Tetragonal Fe4Sn3 from first principles

This crystal was built from Fe4Al3 (I4/mmm) by replacing Al by Sn.

r2SCAN: meta-GGA DFT (our DFT code), gave the structure
HSE06: hybrid DFT (our DFT code), relaxed for itself
PBEsol: plane-wave DFT (our DFT code), relaxed for itself

Computing times, on virtual CPUs of a shared AMD EPYC server
Method | k-points | One run
r2SCAN (our DFT code) | 13×13×13 | 3.2 min on 2 CPUs
PBEsol (our DFT code) | 13×13×13 | 95 s on 2 CPUs
MS-PBEl (VASP) | 13×13×13 | not given
r2SCAN+rVV10 (our DFT code) | 13×13×13 | 98 s on 2 CPUs
HSE06 (our DFT code) | 11×11×11 | 80 s on 16 CPUs
PBEsol+DMFT (w2dynamics) | 12×12×12 | not given
One run is the wall time to compute the 7-atom cell from scratch, at fixed geometry with those k-points, plus any analysis of its bands, orbitals and charges, which differs between methods. DMFT's k-points and times are for primitive cells, which can have fewer atoms, and one run covers its bands and all the iterations of its loop.

r2SCAN tends to overstate a metal's moments. HSE06 tends to make a metal's bands too wide and its moments too large, so a GGA is often nearer to measurement. The density of states is a broadened average over interpolated bands, and can be 20% or more from the value at the Fermi level itself. Bulk Fe4Sn3 was computed with parallel spins. At its relaxed geometry under PBEsol, the lower of two antiparallel starts ends within 15 meV per magnetic atom, so the true order is left open.

The crystal is tetragonal (I4/mmm). Its primitive cell in POSCAR format:
Fe4Sn3
1.0
0 -2.2295 -2.2295
0 -2.2295 2.2295
-12.4277 0 -2.2295
Sn Fe
3 4
Direct
0 0 0
0.3179 0.6821 0.3642
0.6821 0.3179 0.6358
0.1124 0.8876 0.7752
0.8876 0.1124 0.2248
0.4339 0.5661 0.1322
0.5661 0.4339 0.8678

Formation energy (eV/atom): r2SCAN gives 0.198, HSE06 gives 0.143, PBEsol gives 0.127
Spin moment per atom (μB): r2SCAN gives 1.53, HSE06 gives 1.67, PBEsol gives 1.29
Volume per atom (Å³): r2SCAN gives 17.65, HSE06 gives 18.06, PBEsol gives 16.24
Density of states at E_F (states/eV per atom): r2SCAN gives 0.53, HSE06 gives 0.39, PBEsol gives 0.82
Highest phonon at Γ (cm⁻¹): r2SCAN gives 240, PBEsol gives 250

It has no band gap in r2SCAN, and the states at the Fermi level are mainly Fe d. It has none in HSE06 either. Local-orbital LDA in the program CP2K has no result, as it didn't converge within the allowed steps. Dynamical mean-field theory (PBEsol+DMFT in w2dynamics; U = 6.6 eV and J = 0.82 eV on Fe d) describes the paramagnet at 600 K. Such results depend on U and J. The paramagnet is a bad metal, in which d electrons of Fe scatter too strongly to form quasiparticles, so it has no mass enhancement. It has unscreened d moments of up to 2.2 μB.

At 0 K, r2SCAN finds no imaginary vibration at the zone centre, though PBEsol finds it unstable against strain. In r2SCAN it is unstable against its elements.